Relaxed structures: MnAuAg

Films of MnAuAg with (110) faces were cut to different thicknesses. Each has the bulk's composition, and bare surfaces. The in-plane lattice was held at the bulk's, and all atoms relaxed.

MnAuAg (I4mm), spin-polarized, relaxed in r2SCAN:
{"group": "I4mm", "cell": {"a": 3.376, "c": 8.801}, "sites": [["Ag", "2a", 0, 0, 0.6675], ["Au", "2a", 0, 0, 0.3448], ["Mn", "2a", 0, 0, 0.9999]]}

MnAuAg (I4mm), spin-polarized, relaxed in r2SCAN+rVV10:
{"group": "I4mm", "cell": {"a": 3.351, "c": 8.767}, "sites": [["Ag", "2a", 0, 0, 0.6674], ["Au", "2a", 0, 0, 0.3445], ["Mn", "2a", 0, 0, 0.0004]]}

The (110) surface of MnAuAg (I4mm), 4.7 Å film, spin-polarized, relaxed in r2SCAN:
6
Lattice="4.7737 0 0 -2.3869 4.4005 0 0 0 15.3504" pbc="T T F"
Ag 0 1.48 6.377
Au 2.387 3.014 6.445
Mn 2.387 0.014 6.563
Mn 0 0.014 8.788
Au 0 3.014 8.906
Ag 2.387 1.48 8.973

The (110) surface of MnAuAg (I4mm), 4.7 Å film, spin-polarized, relaxed in PBEsol:
6
Lattice="4.7009 0 0 -2.3504 4.3321 0 0 0 15.3504" pbc="T T F"
Ag 0 1.45 6.411
Au 2.35 2.963 6.493
Mn 2.35 0.025 6.586
Mn 0 0.025 8.765
Ag 2.35 1.45 8.939
Au 0 2.963 8.858

The (110) surface of MnAuAg (I4mm), 4.7 Å film, spin-polarized, relaxed in r2SCAN+rVV10:
6
Lattice="4.7394 0 0 -2.3697 4.3834 0 0 0 15.3504" pbc="T T F"
Ag 0 1.472 6.39
Au 2.37 3.001 6.46
Mn 2.37 0.017 6.554
Mn 0 0.017 8.796
Au 0 3.001 8.89
Ag 2.37 1.472 8.961

The (110) surface of MnAuAg (I4mm), 7.1 Å film, spin-polarized, relaxed in r2SCAN:
9
Lattice="4.7737 0 0 -2.3869 4.4005 0 0 0 17.7009" pbc="T T F"
Ag 0 1.475 6.446
Mn 2.387 0.007 6.469
Au 2.387 3.033 6.477
Mn 0 0.009 8.85
Ag 2.387 1.459 8.85
Au 0 3.026 8.85
Mn 2.387 0.007 11.232
Au 2.387 3.033 11.224
Ag 0 1.475 11.255

The (110) surface of MnAuAg (I4mm), 7.1 Å film, spin-polarized, relaxed in PBEsol:
9
Lattice="4.7009 0 0 -2.3504 4.3321 0 0 0 17.7009" pbc="T T F"
Mn 2.35 0.013 6.52
Ag 0 1.449 6.484
Au 2.35 2.981 6.53
Mn 0 0.019 8.85
Ag 2.35 1.432 8.85
Au 0 2.978 8.85
Mn 2.35 0.013 11.18
Ag 0 1.449 11.217
Au 2.35 2.981 11.171

The (110) surface of MnAuAg (I4mm), 7.1 Å film, spin-polarized, relaxed in r2SCAN+rVV10:
9
Lattice="4.7394 0 0 -2.3697 4.3834 0 0 0 17.7009" pbc="T T F"
Mn 2.37 0.009 6.468
Ag 0 1.469 6.46
Au 2.37 3.018 6.493
Mn 0 0.012 8.85
Ag 2.37 1.45 8.85
Au 0 3.015 8.85
Mn 2.37 0.009 11.233
Ag 0 1.469 11.241
Au 2.37 3.018 11.207

The (110) surface of MnAuAg (I4mm), 9.4 Å film, spin-polarized, relaxed in r2SCAN:
12
Lattice="4.7737 0 0 -2.3869 4.4005 0 0 0 20.0513" pbc="T T F"
Ag 0 1.475 6.436
Au 2.387 3.023 6.448
Mn 2.387 0.008 6.456
Mn 0 0.003 8.817
Au 0 3.04 8.849
Ag 2.387 1.467 8.855
Mn 2.387 0.003 11.234
Ag 0 1.467 11.196
Au 2.387 3.04 11.203
Mn 0 0.008 13.595
Ag 2.387 1.475 13.615
Au 0 3.023 13.603

The (110) surface of MnAuAg (I4mm), 9.4 Å film, spin-polarized, relaxed in PBEsol:
12
Lattice="4.7009 0 0 -2.3504 4.3321 0 0 0 20.0513" pbc="T T F"
Mn 2.35 0.012 6.52
Ag 0 1.449 6.489
Au 2.35 2.97 6.516
Mn 0 0.01 8.823
Ag 2.35 1.443 8.873
Au 0 2.992 8.865
Mn 2.35 0.01 11.228
Ag 0 1.443 11.179
Au 2.35 2.992 11.186
Mn 0 0.012 13.531
Au 0 2.97 13.536
Ag 2.35 1.449 13.562

The (110) surface of MnAuAg (I4mm), 9.4 Å film, spin-polarized, relaxed in r2SCAN+rVV10:
12
Lattice="4.7394 0 0 -2.3697 4.3834 0 0 0 20.0513" pbc="T T F"
Mn 2.37 0.011 6.464
Ag 0 1.468 6.458
Au 2.37 3.009 6.475
Mn 0 0.007 8.826
Ag 2.37 1.46 8.861
Au 0 3.026 8.854
Mn 2.37 0.007 11.226
Ag 0 1.46 11.19
Au 2.37 3.026 11.198
Mn 0 0.011 13.587
Ag 2.37 1.468 13.594
Au 0 3.009 13.576

The (110) surface of MnAuAg (I4mm), 11.8 Å film, spin-polarized, relaxed in r2SCAN:
15
Lattice="4.7737 0 0 -2.3869 4.4005 0 0 0 22.4017" pbc="T T F"
Mn 2.387 0.009 6.441
Ag 0 1.471 6.42
Au 2.387 3.025 6.432
Mn 0 0.002 8.803
Ag 2.387 1.472 8.838
Au 0 3.032 8.824
Ag 0 1.473 11.201
Au 2.387 3.048 11.201
Mn 0 4.396 11.201
Mn 0 0.002 13.598
Ag 2.387 1.472 13.563
Au 0 3.032 13.577
Mn 2.387 0.009 15.961
Ag 0 1.471 15.982
Au 2.387 3.025 15.97

The (110) surface of MnAuAg (I4mm), 11.8 Å film, spin-polarized, relaxed in PBEsol:
15
Lattice="4.7009 0 0 -2.3504 4.3321 0 0 0 22.4017" pbc="T T F"
Mn 2.35 0.013 6.521
Ag 0 1.448 6.483
Au 2.35 2.971 6.518
Mn 0 0.011 8.83
Ag 2.35 1.445 8.874
Au 0 2.983 8.856
Mn 2.35 0 11.201
Ag 0 1.449 11.201
Au 2.35 2.997 11.201
Ag 2.35 1.445 13.528
Au 0 2.983 13.546
Mn 0 0.011 13.572
Mn 2.35 0.013 15.88
Ag 0 1.448 15.919
Au 2.35 2.971 15.884

The (110) surface of MnAuAg (I4mm), 11.8 Å film, spin-polarized, relaxed in r2SCAN+rVV10:
15
Lattice="4.7394 0 0 -2.3697 4.3834 0 0 0 22.4017" pbc="T T F"
Ag 0 1.465 6.448
Mn 2.37 0.011 6.458
Au 2.37 3.011 6.465
Mn 0 0.006 8.819
Au 0 3.019 8.838
Ag 2.37 1.465 8.852
Mn 2.37 0 11.201
Ag 0 1.468 11.201
Au 2.37 3.033 11.201
Ag 2.37 1.465 13.55
Mn 0 0.006 13.582
Au 0 3.019 13.564
Mn 2.37 0.011 15.943
Au 2.37 3.011 15.936
Ag 0 1.465 15.953
